Relaxed structures: SnO2

The amount of Au in SnO2 was varied, by putting it in place of one Sn atom in cells of 24 and 12 atoms. In each cell the atoms and the lattice relaxed.

Au substituting for Sn in SnO2 (Pbcn), 12.5% Au, spin-polarized, relaxed in HSE06:
24
Lattice="-4.7537 0 -5.3368 4.6422 0 -5.2363 4.698 -5.6981 0.0503" pbc="T T T"
Sn -0.133 -0.921 -9.268
Sn 2.251 -3.761 -9.226
O 3.465 -5.118 -8.395
O 3.323 -2.198 -8.335
O 1.199 -3.436 -7.478
O 0.984 -0.588 -7.507
Au 4.628 -4.829 -6.558
Sn 2.303 -1.918 -6.578
O 3.423 -3.475 -5.661
O -1.339 -3.436 -5.738
O -1.123 -0.588 -5.71
O 3.567 -0.627 -5.684
O 1.022 -5.076 -4.879
O 1.24 -2.251 -4.854
O 5.933 -2.198 -4.781
O 5.791 -5.118 -4.721
Sn 2.307 -3.821 -3.94
Sn -0.006 -0.921 -3.948
O 3.592 -5.076 -3.001
O 3.374 -2.251 -3.025
O 1.191 -3.475 -2.219
O 1.047 -0.627 -2.195
Sn 4.684 -4.751 -1.271
Sn 2.312 -1.918 -1.302

Au substituting for Sn in SnO2 (Pbcn), 12.5% Au, spin-polarized, relaxed in PBEsol:
24
Lattice="-4.7803 0 -5.3588 4.6664 0 -5.2563 4.7234 -5.7148 0.0513" pbc="T T T"
Sn 2.262 -3.784 -9.263
Sn -0.135 -0.936 -9.302
O 3.47 -5.152 -8.399
O 3.346 -2.222 -8.362
O 1.195 -3.429 -7.517
O 1.003 -0.57 -7.549
Au 4.652 -4.83 -6.583
Sn 2.314 -1.913 -6.603
O -1.337 -3.429 -5.752
O 3.457 -3.461 -5.669
O -1.146 -0.57 -5.719
O 3.578 -0.611 -5.694
O 1.031 -5.109 -4.905
O 1.236 -2.279 -4.881
O 5.834 -5.152 -4.768
O 5.958 -2.222 -4.805
Sn 2.319 -3.848 -3.955
Sn -0.007 -0.936 -3.967
O 3.607 -5.109 -3.005
O 3.402 -2.279 -3.029
O 1.181 -3.461 -2.241
O 1.06 -0.611 -2.216
Sn 4.709 -4.754 -1.276
Sn 2.324 -1.913 -1.307

Au substituting for Sn in SnO2 (Pbcn), 12.5% Au, spin-polarized, relaxed in r2SCAN:
24
Lattice="-4.7653 0 -5.3509 4.656 0 -5.2523 4.7107 -5.7097 0.0493" pbc="T T T"
Sn 2.26 -3.77 -9.253
Sn -0.132 -0.927 -9.296
O 3.466 -5.14 -8.42
O 3.339 -2.211 -8.356
O 1.202 -3.439 -7.501
O 0.998 -0.587 -7.539
Au 4.642 -4.83 -6.578
Sn 2.308 -1.918 -6.597
O -1.338 -3.439 -5.753
O 3.438 -3.464 -5.667
O -1.135 -0.587 -5.715
O 3.575 -0.623 -5.701
O 1.028 -5.092 -4.895
O 1.238 -2.263 -4.871
O 5.946 -2.211 -4.8
O 5.819 -5.14 -4.735
Sn 2.314 -3.833 -3.952
Sn -0.005 -0.927 -3.958
O 3.601 -5.092 -3.008
O 3.39 -2.263 -3.032
O 1.191 -3.464 -2.236
O 1.054 -0.623 -2.202
Sn 4.697 -4.758 -1.276
Sn 2.321 -1.918 -1.306

Au substituting for Sn in SnO2 (Pbcn), 25% Au, spin-polarized, relaxed in HSE06:
12
Lattice="-4.6774 0 -0.1007 -0.1115 0 -5.3427 0 -5.6659 0" pbc="T T T"
O -3.484 -2.21 -4.974
O -3.636 -5.089 -4.936
Sn -2.422 -3.768 -4.057
Sn -0.084 -0.899 -4.007
O -1.208 -5.089 -3.179
O -1.361 -2.21 -3.141
O -3.509 -3.421 -2.311
O -3.67 -0.594 -2.315
Sn -2.367 -1.912 -1.386
Au -0.028 -4.787 -1.336
O -1.224 -3.421 -0.461
O -1.063 -0.594 -0.457

Au substituting for Sn in SnO2 (Pbcn), 25% Au, spin-polarized, relaxed in PBEsol:
12
Lattice="-4.6924 0 -0.1049 -0.1161 0 -5.3699 0 -5.6818 0" pbc="T T T"
O -3.638 -5.119 -4.994
O -3.506 -2.235 -5.006
Sn -2.433 -3.792 -4.08
Sn -0.087 -0.909 -4.027
O -1.228 -5.119 -3.166
O -1.36 -2.235 -3.154
O -3.542 -3.407 -2.339
O -3.673 -0.582 -2.345
Sn -2.375 -1.911 -1.395
Au -0.029 -4.794 -1.342
O -1.209 -3.407 -0.451
O -1.078 -0.582 -0.445

Au substituting for Sn in SnO2 (Pbcn), 25% Au, spin-polarized, relaxed in r2SCAN:
12
Lattice="-4.6939 0 -0.1006 -0.1115 0 -5.3593 0 -5.6799 0" pbc="T T T"
O -3.639 -5.113 -4.95
O -3.502 -2.225 -4.992
Sn -2.431 -3.78 -4.07
Sn -0.084 -0.906 -4.019
O -1.222 -5.113 -3.189
O -1.359 -2.225 -3.147
O -3.523 -3.413 -2.327
O -3.676 -0.595 -2.33
Sn -2.375 -1.91 -1.39
Au -0.028 -4.79 -1.34
O -1.227 -3.413 -0.454
O -1.073 -0.595 -0.45
